Fe3Mn (Pm-3m)

Fe3Mn was built from Fe3Pt (P4/mmm) by replacing Pt by Mn.

VASP relaxed the cell in PBEsol, with PBE PAW potentials (Mn_pv, Fe), a 500 eV cutoff, Gaussian smearing of 0.1 eV. A copy was also relaxed with the machine-learned potential MACE-MPA-0.

Computing times, on virtual CPUs of a shared server
Method | k-points | One run
PBEsol (VASP) | 10×10×10 | 36 s on 1 CPU
LAK (VASP) | 10×10×10 | 2.3 min on 1 CPU
MACE-MPA-0 | n/a | under 1 s on 1 CPU
One run is the wall time to compute the 4-atom cell from scratch, at fixed geometry with those k-points, plus any analysis of its bands, orbitals and charges, which differs between methods.

The properties listed below are for a state without spin. A further run found that under PBEsol a magnetic state lies lower, so the missing moment comes from the set-up and isn't that functional's prediction. The formation energy's elemental references include antiferromagnetic fcc Mn. The plasma energy is the unscreened one, from the bands' slopes on the Fermi surface, which was sampled on a fine grid of its own, and not on the k-mesh. It is not the plasmon's energy, which is shifted by transitions between bands. Among metals that have been measured, Drude fits to optical data mostly come within 10% of such values for simple and noble metals. They are up to about 40% lower for transition metals and their compounds, and lower still for strongly correlated ones. The product ρλ of resistivity and mean free path follows from the Fermi surface alone, which was sampled on a fine grid of its own, and not on the k-mesh. It assumes one mean free path λ for all electrons, and gives neither ρ nor λ by itself. The smaller it is, the less resistivity a thin film's or wire's surfaces add. As a guide to real films it is rough: among metals that have been measured, fits to resistivity against thickness match it for some, and are larger for most, at times tenfold.

The crystal is cubic (Pm-3m). Its primitive cell in POSCAR format:
Fe3Mn
1.0
3.4153 0 0
0 3.4153 0
0 0 3.4153
Fe Mn
3 1
Direct
0 0.5 0
0.5 0 0
0 0 0.5
0.5 0.5 0.5

At 0 K, PBEsol finds no imaginary vibration at the zone centre. In PBEsol it is unstable against its elements, as long as it has no moment.

Property | PBEsol | MACE-MPA-0
Formation energy (eV/atom) | 0.024 | 0.029
Volume per atom (Å³) | 9.96 | 10.98
Drude plasma energy (mean over directions), in eV | 7.09 | n/a
Resistivity times mean free path, ρλ (mean over directions), in 10⁻¹⁶ Ω m² | 4.00 | n/a

It has no band gap in PBEsol, and the states at the Fermi level are mainly Fe d and Mn d.